Relaxed structures from a DFT study of interstitial Mg in InSb (F-43m)

They can include metastable forms and reference structures, such as a clean host or a free molecule. Learned potentials proposed many of the starting structures, and made any amorphous part.

A periodic cell (In27MgSb27, charge +1, net moment 1 μB), relaxed in HSE06:
55
Lattice="9.7811 0 -9.7811 0 9.7811 -9.7811 9.7811 9.7811 0" pbc="T T T"
In 13.042 13.044 -19.556
In 16.31 16.316 -19.551
Sb 11.405 11.421 -17.94
Sb 14.685 14.661 -17.895
Sb 17.935 17.942 -17.931
In 6.524 9.777 -16.301
In 13.033 9.802 -16.311
In 9.79 13.044 -16.302
In 19.55 16.304 -16.307
Sb 11.411 8.153 -14.681
Sb 8.138 11.427 -14.675
Sb 14.67 11.464 -14.675
Mg 14.663 14.558 -14.681
Sb 11.454 14.662 -14.662
Sb 17.89 14.652 -14.691
Sb 14.667 17.899 -14.676
In 9.758 9.77 -13.092
In 13.041 6.539 -13.041
In 6.598 6.589 -12.956
In 3.263 9.779 -13.036
In 16.312 9.806 -13.033
In 19.557 13.043 -13.042
In 9.8 16.314 -13.033
In 12.894 12.881 -12.905
Sb 11.42 4.894 -11.421
Sb 8.194 8.189 -11.367
Sb 14.679 8.158 -11.416
Sb 4.891 11.427 -11.422
Sb 17.94 11.421 -11.404
Sb 8.145 14.691 -11.42
Sb 14.648 14.651 -11.448
Sb 11.414 17.944 -11.406
Sb 11.296 11.305 -11.302
In 9.781 0.006 -9.78
In 3.258 6.529 -9.787
In 9.779 6.471 -9.782
In 6.478 9.777 -9.799
In 13.092 9.782 -9.764
In 16.302 13.043 -9.785
In 9.785 13.104 -9.781
Sb 8.27 11.307 -8.26
Sb 11.352 8.21 -8.213
Sb 8.142 4.894 -8.14
Sb 4.887 8.157 -8.148
Sb 14.677 11.425 -8.136
Sb 11.424 14.685 -8.139
In 6.658 12.883 -6.671
In 12.945 6.609 -6.625
In 3.272 3.278 -6.512
In 6.526 6.541 -6.517
In 9.807 9.779 -6.467
Sb 4.894 4.914 -4.888
Sb 8.153 8.158 -4.88
Sb 11.43 11.427 -4.883
In 6.52 3.278 -3.262

A periodic cell (In27MgSb27, charge +2), relaxed in DD-RSH-CAM:
55
Lattice="9.7811 0 -9.7811 0 9.7811 -9.7811 9.7811 9.7811 0" pbc="T T T"
Sb 11.458 11.409 -17.93
Sb 14.691 14.652 -17.949
Sb 17.929 17.894 -17.932
In 13.041 9.76 -16.276
Sb 11.415 8.137 -14.667
Sb 14.689 11.399 -14.684
Sb 11.383 14.628 -14.711
Sb 17.939 14.659 -14.687
Sb 14.698 17.954 -14.708
Sb 8.151 11.407 -14.625
In 6.604 6.528 -13.039
In 9.804 9.758 -13.041
In 13.045 12.953 -13.035
Mg 13.032 16.313 -13.03
Sb 17.925 11.411 -11.458
Sb 11.415 4.89 -11.421
Sb 14.665 8.135 -11.419
Sb 8.162 8.175 -11.389
Sb 4.913 11.421 -11.392
Sb 11.395 11.398 -11.394
Sb 14.705 14.64 -11.379
Sb 8.149 14.657 -11.399
Sb 11.382 17.966 -11.378
In 9.804 6.52 -9.806
In 6.535 9.795 -9.766
In 13.043 9.754 -9.802
In 9.782 13.04 -9.776
In 9.706 0.078 -9.708
In 6.599 3.187 -9.7
In 3.269 6.53 -9.691
Sb 8.15 4.947 -8.151
Sb 11.391 8.168 -8.164
Sb 14.624 11.408 -8.156
Sb 4.917 8.177 -8.132
Sb 8.155 11.427 -8.147
Sb 11.398 14.661 -8.144
In 6.59 0.075 -6.592
In 9.698 3.182 -6.6
In 13.043 6.514 -6.612
In 3.255 3.275 -6.506
In 0.015 6.516 -6.506
In 6.501 6.52 -6.492
In 9.774 9.787 -6.529
In 6.524 13.039 -6.52
Sb 4.883 4.888 -4.885
Sb 8.144 8.169 -4.908
Sb 11.391 11.421 -4.912
In 3.265 0.086 -3.263
In 0.014 3.275 -3.266
In 6.507 3.278 -3.255
In 3.26 6.512 -3.262
In 9.712 6.519 -3.265
In 6.502 9.754 -3.258
In 3.263 3.275 -0.021
In 6.511 6.516 -0.019

A periodic cell (In27MgSb27, charge +1, net moment 1 μB), relaxed in DD-RSH-CAM:
55
Lattice="9.7811 0 -9.7811 0 9.7811 -9.7811 9.7811 9.7811 0" pbc="T T T"
Sb 11.44 11.409 -17.938
Sb 14.689 14.662 -17.946
Sb 17.934 17.916 -17.931
In 9.788 6.525 -16.296
In 13.036 9.775 -16.285
Sb 11.415 8.143 -14.668
Sb 14.688 11.403 -14.681
Sb 11.373 14.628 -14.715
Sb 17.939 14.662 -14.687
Sb 14.699 17.955 -14.701
Sb 8.144 11.407 -14.647
In 6.586 6.525 -13.036
In 9.794 9.773 -13.047
In 16.291 9.772 -13.031
In 13.045 12.975 -13.037
Mg 13.038 16.31 -13.035
Sb 11.415 4.887 -11.419
Sb 14.667 8.141 -11.417
Sb 8.163 8.171 -11.396
Sb 4.906 11.414 -11.397
Sb 11.401 11.401 -11.396
Sb 17.937 11.415 -11.436
Sb 14.714 14.643 -11.37
Sb 8.144 14.663 -11.398
Sb 11.387 17.96 -11.38
In 9.8 6.519 -9.798
In 6.535 9.792 -9.768
In 13.051 9.77 -9.793
In 9.782 13.041 -9.781
In 9.716 0.043 -9.727
In 6.576 3.191 -9.723
In 3.272 6.528 -9.712
Sb 8.147 4.939 -8.154
Sb 11.401 8.17 -8.164
Sb 4.909 8.175 -8.134
Sb 8.157 11.425 -8.146
Sb 14.644 11.413 -8.146
Sb 11.399 14.664 -8.144
In 6.573 0.041 -6.585
In 9.714 3.192 -6.588
In 13.036 6.515 -6.589
In 3.256 3.268 -6.511
In 6.507 6.52 -6.498
In 9.774 9.782 -6.529
In 6.52 13.04 -6.523
Sb 4.885 4.886 -4.885
Sb 8.141 8.172 -4.899
Sb 11.398 11.412 -4.904
In 3.264 0.046 -3.26
In 0.008 3.267 -3.266
In 6.514 3.267 -3.257
In 3.26 6.514 -3.261
In 9.721 6.518 -3.269
In 3.263 3.267 -0.01
In 6.518 6.525 -0.007

A periodic cell (In27MgSb27), relaxed in DD-RSH-CAM:
55
Lattice="9.7811 0 -9.7811 0 9.7811 -9.7811 9.7811 9.7811 0" pbc="T T T"
Sb 11.419 11.441 -17.924
Sb 17.94 17.961 -17.918
Sb 14.76 14.589 -17.808
In 13.055 9.819 -16.287
In 16.285 19.537 -16.269
In 9.715 6.552 -16.208
Sb 17.787 14.53 -14.804
Sb 8.141 11.442 -14.683
Sb 14.671 11.512 -14.678
Mg 14.635 14.374 -14.711
Sb 14.662 17.818 -14.68
Sb 11.404 8.204 -14.639
Sb 11.535 14.584 -14.589
In 9.744 3.318 -13.063
In 6.589 6.454 -12.971
In 13.033 6.56 -13.02
In 3.304 9.758 -13.045
In 9.726 9.794 -13.037
In 16.301 9.847 -13.045
In 12.71 12.468 -12.815
Sb 14.534 14.53 -11.559
Sb 8.066 14.852 -11.494
Sb 11.409 4.906 -11.412
Sb 8.13 8.131 -11.428
Sb 14.645 8.226 -11.407
Sb 4.887 11.447 -11.408
Sb 17.944 11.445 -11.401
Sb 11.429 17.96 -11.399
Sb 10.968 11.242 -10.97
In 9.791 0.034 -9.771
In 9.772 6.533 -9.79
In 3.364 6.56 -9.842
In 6.542 9.808 -9.822
In 16.28 13.1 -9.823
In 9.795 13.5 -9.772
In 13.056 3.315 -9.746
In 16.227 6.588 -9.715
In 13.056 9.834 -9.729
Sb 8.618 11.242 -8.578
Sb 8.149 4.905 -8.155
Sb 4.932 8.213 -8.153
Sb 11.378 8.197 -8.184
Sb 14.705 11.45 -8.125
Sb 11.519 14.846 -8.048
In 6.754 12.472 -6.857
In 12.921 6.527 -6.643
In 3.288 3.281 -6.495
In 9.809 3.31 -6.506
In 6.546 6.56 -6.528
In 9.845 9.825 -6.488
Sb 4.904 4.953 -4.878
Sb 8.162 8.217 -4.909
Sb 11.449 11.45 -4.849
In 6.52 3.279 -3.261
In 9.855 6.579 -3.329

A periodic cell (In27MgSb27, charge -2), relaxed in DD-RSH-CAM:
55
Lattice="9.7811 0 -9.7811 0 9.7811 -9.7811 9.7811 9.7811 0" pbc="T T T"
Sb 11.374 11.482 -17.921
Sb 17.906 18.021 -17.908
Sb 14.852 14.469 -17.795
In 12.997 9.857 -16.264
In 9.679 6.596 -16.204
Sb 17.793 14.479 -14.887
Sb 8.102 11.462 -14.656
Mg 14.694 14.345 -14.715
Sb 14.653 17.765 -14.681
Sb 11.355 8.252 -14.603
Sb 14.623 11.506 -14.643
Sb 11.535 14.555 -14.529
In 19.491 13.114 -13.088
In 13.085 19.542 -13.088
In 13.004 6.611 -12.992
In 9.684 9.825 -12.985
In 16.253 9.875 -13.007
In 16.375 16.156 -13.027
In 12.757 12.473 -12.749
Sb 14.512 14.575 -11.525
Sb 8.076 14.908 -11.46
Sb 11.385 4.912 -11.407
Sb 8.08 8.095 -11.438
Sb 4.871 11.464 -11.422
Sb 17.904 11.513 -11.387
Sb 11.409 18.034 -11.4
Sb 14.615 8.259 -11.348
Sb 10.957 11.308 -10.955
In 9.74 0.077 -9.785
In 9.761 6.547 -9.769
In 3.357 6.639 -9.843
In 6.524 9.835 -9.831
In 16.221 13.134 -9.797
In 13.052 3.33 -9.738
In 16.195 6.583 -9.681
In 12.992 9.843 -9.688
In 9.792 13.571 -9.703
Sb 8.702 11.187 -8.663
Sb 8.123 4.928 -8.125
Sb 11.412 8.133 -8.101
Sb 4.92 8.292 -8.127
Sb 14.662 11.485 -8.099
Sb 11.538 14.96 -8.015
In 6.813 12.233 -6.819
In 12.974 6.377 -6.644
In 3.256 3.345 -6.491
In 9.784 3.337 -6.46
In 6.536 6.627 -6.507
In 9.842 9.837 -6.48
In 16.224 9.773 -6.465
Sb 4.89 5.009 -4.855
Sb 8.15 8.284 -4.875
Sb 11.447 11.487 -4.847
In 9.85 6.602 -3.337
In 6.519 3.338 -3.226

A periodic cell (In27MgSb27, charge -1, net moment 1 μB), relaxed in DD-RSH-CAM:
55
Lattice="9.7811 0 -9.7811 0 9.7811 -9.7811 9.7811 9.7811 0" pbc="T T T"
Sb 11.383 11.476 -17.915
Sb 17.912 18.005 -17.909
Sb 14.821 14.514 -17.795
In 13.008 9.853 -16.264
In 9.688 6.587 -16.206
Sb 17.786 14.505 -14.858
Sb 8.111 11.462 -14.659
Mg 14.687 14.359 -14.712
Sb 14.655 17.801 -14.677
Sb 11.363 8.24 -14.613
Sb 14.633 11.511 -14.643
Sb 11.534 14.575 -14.551
In 19.498 13.119 -13.072
In 13.078 19.548 -13.067
In 6.598 6.422 -13.01
In 13.005 6.598 -13.001
In 9.696 9.823 -12.995
In 16.264 9.866 -13.007
In 12.745 12.495 -12.763
Sb 14.526 14.577 -11.537
Sb 8.068 14.886 -11.469
Sb 11.387 4.917 -11.403
Sb 8.093 8.12 -11.425
Sb 14.617 8.245 -11.362
Sb 4.866 11.466 -11.412
Sb 17.912 11.495 -11.387
Sb 11.409 18.013 -11.394
Sb 10.966 11.298 -10.961
In 9.754 0.072 -9.772
In 6.455 3.348 -9.8
In 9.754 6.545 -9.772
In 3.353 6.616 -9.84
In 6.515 9.829 -9.821
In 13.046 3.334 -9.734
In 16.207 6.589 -9.689
In 13.004 9.839 -9.692
In 9.777 13.543 -9.712
Sb 8.684 11.181 -8.637
Sb 8.124 4.926 -8.13
Sb 11.392 8.15 -8.123
Sb 4.91 8.266 -8.127
Sb 14.667 11.478 -8.107
Sb 11.523 14.921 -8.027
In 6.797 12.303 -6.831
In 12.967 6.441 -6.638
In 3.262 3.329 -6.487
In 9.786 3.336 -6.47
In 6.531 6.608 -6.51
In 9.844 9.824 -6.465
In 16.245 9.781 -6.472
Sb 4.887 4.995 -4.859
Sb 8.144 8.254 -4.873
Sb 11.44 11.481 -4.842
In 9.853 6.596 -3.323
In 6.509 3.321 -3.236

A periodic cell (In27MgSb27, charge +1, net moment 1 μB), relaxed in DD-RSH-CAM:
55
Lattice="9.7811 0 -9.7811 0 9.7811 -9.7811 9.7811 9.7811 0" pbc="T T T"
In 13.041 13.042 -19.555
In 16.313 16.318 -19.546
Sb 11.403 11.423 -17.941
Sb 14.685 14.661 -17.892
Sb 17.937 17.946 -17.929
In 6.522 9.776 -16.299
In 13.032 9.806 -16.311
In 9.791 13.043 -16.301
In 19.546 16.3 -16.308
Sb 11.413 8.152 -14.689
Sb 8.136 11.431 -14.677
Sb 14.669 11.478 -14.676
Mg 14.664 14.554 -14.679
Sb 11.457 14.662 -14.662
Sb 17.889 14.653 -14.689
Sb 14.668 17.898 -14.674
In 9.756 9.763 -13.101
In 13.038 6.54 -13.041
In 6.6 6.59 -12.952
In 3.262 9.778 -13.039
In 16.314 9.813 -13.033
In 19.555 13.04 -13.045
In 9.806 16.315 -13.03
In 12.885 12.875 -12.896
Sb 11.422 4.891 -11.425
Sb 8.201 8.19 -11.359
Sb 14.683 8.156 -11.42
Sb 4.889 11.429 -11.424
Sb 17.94 11.426 -11.402
Sb 8.143 14.694 -11.423
Sb 14.647 14.651 -11.448
Sb 11.416 17.947 -11.404
Sb 11.284 11.292 -11.294
In 9.78 0.004 -9.782
In 9.778 6.457 -9.782
In 6.472 9.774 -9.799
In 13.098 9.78 -9.765
In 16.299 13.042 -9.786
In 9.785 13.107 -9.781
In 13.037 16.306 -9.789
Sb 8.283 11.296 -8.268
Sb 11.343 8.214 -8.222
Sb 8.138 4.891 -8.137
Sb 4.882 8.157 -8.146
Sb 14.679 11.428 -8.132
Sb 11.426 14.689 -8.136
In 6.669 12.877 -6.679
In 12.943 6.614 -6.626
In 3.276 3.284 -6.511
In 6.525 6.542 -6.519
In 9.809 9.775 -6.459
Sb 4.895 4.922 -4.887
Sb 8.15 8.155 -4.875
Sb 11.436 11.434 -4.883
In 6.516 3.281 -3.265
